LuCuOS (Cmme)

LuCuOS was built from LaAuOS (Cmme) by replacing La by Lu, then replacing Au by Cu.

r2SCAN: meta-GGA DFT (our DFT code), gave the structure
HSE06: hybrid DFT (our DFT code), relaxed for itself
PBEsol: plane-wave DFT (our DFT code), relaxed for itself
SevenNet-0: machine-learned potential, relaxed for itself

Computing times, on virtual CPUs of a shared AMD EPYC server
Method | k-points | One run
r2SCAN (our DFT code) | 10×10×5 | 1.9 min on 1 CPU
PBEsol (our DFT code) | 10×10×5 | 71 s on 1 CPU
TASK (VASP) | 10×10×5 | not given
r2SCAN+D3(BJ) (our DFT code) | 10×10×5 | 1.7 min on 2 CPUs
HSE06 (our DFT code) | 10×10×5 | 84 s on 8 CPUs
SevenNet-0 | n/a | under 1 s on 1 CPU
One run is the wall time to compute the 8-atom cell from scratch, at fixed geometry with those k-points, plus any analysis of its bands, orbitals and charges, which differs between methods.

The formation energy's elemental references include the S8 molecule.

The crystal is orthorhombic (Cmme). Its primitive cell in POSCAR format:
LuCuOS
1.0
2.6599 -2.6634 0
2.6599 2.6634 0
0 0 8.7399
O S Lu Cu
2 2 2 2
Direct
0.75 0.75 0.5
0.25 0.25 0.5
0.25 0.75 0.8015
0.75 0.25 0.1985
0.25 0.75 0.3735
0.75 0.25 0.6265
0.5 0 0
0 0.5 0

Lu has 4 O at 2.18 Å.

At 0 K, r2SCAN finds a vibration that is very soft or unstable.

Property | Method and value
Band gap (eV) | r2SCAN gives 1.19, HSE06 gives 2.00, PBEsol gives 0.80
Formation energy (eV/atom) | r2SCAN gives −2.177, HSE06 gives −2.111, PBEsol gives −1.990, SevenNet-0 gives −2.032
Volume per atom (Å³) | r2SCAN gives 15.48, HSE06 gives 15.76, PBEsol gives 15.07, SevenNet-0 gives 15.61
Bulk modulus (GPa) | PBEsol gives 97, SevenNet-0 gives 97
Harmonic-mean electron mass (m_e) | r2SCAN gives 0.608, HSE06 gives 0.602, PBEsol gives 0.549
Harmonic-mean hole mass (m_e) | r2SCAN gives 0.49, HSE06 gives 0.48, PBEsol gives 0.39
Shear modulus (GPa) | PBEsol gives 36, SevenNet-0 gives 28
Debye temperature from elasticity (K) | PBEsol gives 287, SevenNet-0 gives 257

In r2SCAN the gap is indirect; the valence edge is mainly Cu d and S p.